Computed properties of Pd8Mn (I4/mmm)

Pd8Mn was built from Pd8Cu (I4/mmm) by replacing Cu by Mn.

How was it computed?
Structure relaxed by r2SCAN in a DFT program. Relaxed separately: the hybrid HSE06 and PBEsol.

Computing times, on virtual CPUs of a shared AMD EPYC server
Method | k-points | One run
r2SCAN | 9×9×9 | 3.9 min on 2 CPUs
PBEsol | 9×9×9 | 2.1 min on 1 CPU
r2SCAN+rVV10 | 9×9×9 | 85 s on 4 CPUs
HSE03 | 9×9×9 | 2.2 min on 16 CPUs
HSE06 | 9×9×9 | 2.2 min on 16 CPUs
One run is the wall time to compute the 9-atom cell from scratch, at fixed geometry with those k-points, plus any analysis of its bands, orbitals and charges, which differs between methods.

r2SCAN tends to overstate a metal's moments. The formation energy's elemental references include antiferromagnetic fcc Mn. HSE06 tends to make a metal's bands too wide and its moments too large, so a GGA is often nearer to measurement. The density of states is a broadened average over interpolated bands, and can be 20% or more from the value at the Fermi level itself. Bulk Pd8Mn was computed with parallel spins. At its relaxed geometry under PBEsol, the lower of two antiparallel starts ends within 15 meV per magnetic atom, so the true order is left open. That test may not hold for r2SCAN, which finds much larger moments.

Where are the atoms?
The crystal is tetragonal (I4/mmm). Its primitive cell in POSCAR format:
Pd8Mn
1.0
-4.1495 4.1495 1.948
4.1495 -4.1495 1.948
4.1495 4.1495 -1.948
Mn Pd
1 8
Direct
0 0 0
0.3354 0.3354 0.6708
0.6646 0.6646 0.3292
0.3354 0.6646 0
0.6646 0.3354 0
0 0.3312 0.3312
0 0.6688 0.6688
0.3312 0 0.3312
0.6688 0 0.6688

What is known of its stability?
At 0 K, PBEsol finds no imaginary vibration at the zone centre.

What does the calculation predict?
Property | r2SCAN | HSE06 | PBEsol
Formation energy (eV/atom) | −0.195 | −0.296 | −0.094
Spin moment per atom (μB) | 0.77 | 0.81 | 0.57
Volume per atom (Å³) | 14.91 | 15.00 | 14.43
Bulk modulus (GPa) | 174 | n/a | 192
Density of states at E_F (states/eV per atom) | 0.86 | 0.43 | 1.41

It has no band gap in r2SCAN, and the states at the Fermi level are mainly Pd d. It has none in HSE03 or HSE06 either.